Nd2HgSiO6 (P4/mmm)

The starting structure is that of NdAlO3 (Pm-3m), with Al replaced by equal parts of Hg and Si in one ordered arrangement.

How was it computed?
PBEsol: plane-wave DFT (VASP), gave the structure
MACE-MPA-0: machine-learned potential, relaxed for itself

Computing times, on virtual CPUs of a shared server
Method | k-points | One run
PBEsol (VASP) | 9×9×4 | 6.4 min on 8 CPUs
MACE-MPA-0 | n/a | under 1 s on 1 CPU
One run is the wall time to compute the 10-atom cell from scratch, at fixed geometry with those k-points, plus any analysis of its bands, orbitals and charges, which differs between methods.

A machine-learned potential finds that this structure, once disturbed, distorts and gains at least 544 meV per atom. The density of states is a broadened average over interpolated bands, and can be 20% or more from the value at the Fermi level itself. PBEsol often misses the gap of magnetic compounds like this one. PBEsol: Without U the 4f levels lie too near the Fermi level. The spins were started parallel, and another order may lie lower.

Where are the atoms?
Tetragonal, P4/mmm (No. 123), with a = 3.954 Å, c = 8.057 Å
O 2g (0, 0, 0.205), 2f (0, 1/2, 0), 2e (0, 1/2, 1/2)
Si 1a (0, 0, 0)
Nd 2h (1/2, 1/2, 0.235)
Hg 1b (0, 0, 1/2)

What is known of its stability?
At 0 K, MACE-MPA-0 finds it unstable, with imaginary vibration at the zone centre (down to 367i cm⁻¹).

What does the calculation predict?
Property | Method and value
Formation energy (eV/atom) | PBEsol gives −2.180, MACE-MPA-0 gives −2.178
Spin moment per atom (μB) | PBEsol gives 0.68
Volume per atom (Å³) | PBEsol gives 12.60, MACE-MPA-0 gives 13.07
Density of states at E_F (states/eV per atom) | PBEsol gives 1.21

It has no band gap in PBEsol, and the states at the Fermi level are mainly Nd f.